Orthorhombic K2SnWF12 from first principles

The starting structure is that of KBiF6 (P4_2/mcm), with Bi replaced by equal parts of Sn and W in one ordered arrangement.

GPAW relaxed the cell in LDA, with GPAW's LDA PAW data sets, plane waves to 600 eV, Gaussian smearing of 0.02 eV. That geometry also served for the hybrid HSE06@PBE (GPAW). A copy was also relaxed with the machine-learned potential PET-MAD-S 1.6.

Computing times, on virtual CPUs of a shared server
Method | k-points | One run
LDA (GPAW) | 5×5×3 | 3.8 min on 4 CPUs
HSE06@PBE (GPAW) | 3×3×2 | 2.8 min on 6 CPUs
PET-MAD-S 1.6 | n/a | under 1 s on 1 CPU
One run is the wall time to compute the 16-atom cell from scratch, at fixed geometry with those k-points, plus any analysis of its bands, orbitals and charges, which differs between methods.

Spin-orbit coupling is left out of the properties listed below, though the crystal holds W.

The crystal is orthorhombic (Cmmm). Its primitive cell in POSCAR format:
K2SnWF12
1.0
0 -3.592 -3.775
0 -3.592 3.775
-9.1462 0 0
F K Sn W
12 2 1 1
Direct
0.7279 0.7279 0
0.2721 0.2721 0
0.2429 0.7571 0.5
0.7571 0.2429 0.5
0.8205 0.1795 0.1548
0.1795 0.8205 0.1548
0.1832 0.1832 0.6373
0.8168 0.8168 0.6373
0.1832 0.1832 0.3627
0.8168 0.8168 0.3627
0.1795 0.8205 0.8452
0.8205 0.1795 0.8452
0.5 0.5 0.2013
0.5 0.5 0.7987
0 0 0
0 0 0.5

Property | LDA | HSE06@PBE | PET-MAD-S 1.6
Band gap (eV) | 2.21 | 4.72 | n/a
Formation energy (eV/atom) | −2.889 | n/a | −2.915
Volume per atom (Å³) | 15.50 | n/a | 17.30

In LDA the gap is nearly direct; the valence edge is mainly F p; the conduction edge is mainly W d and F p.

At 0 K, PET-MAD-S 1.6 finds it unstable, with imaginary vibration at the zone centre (down to 44i cm⁻¹).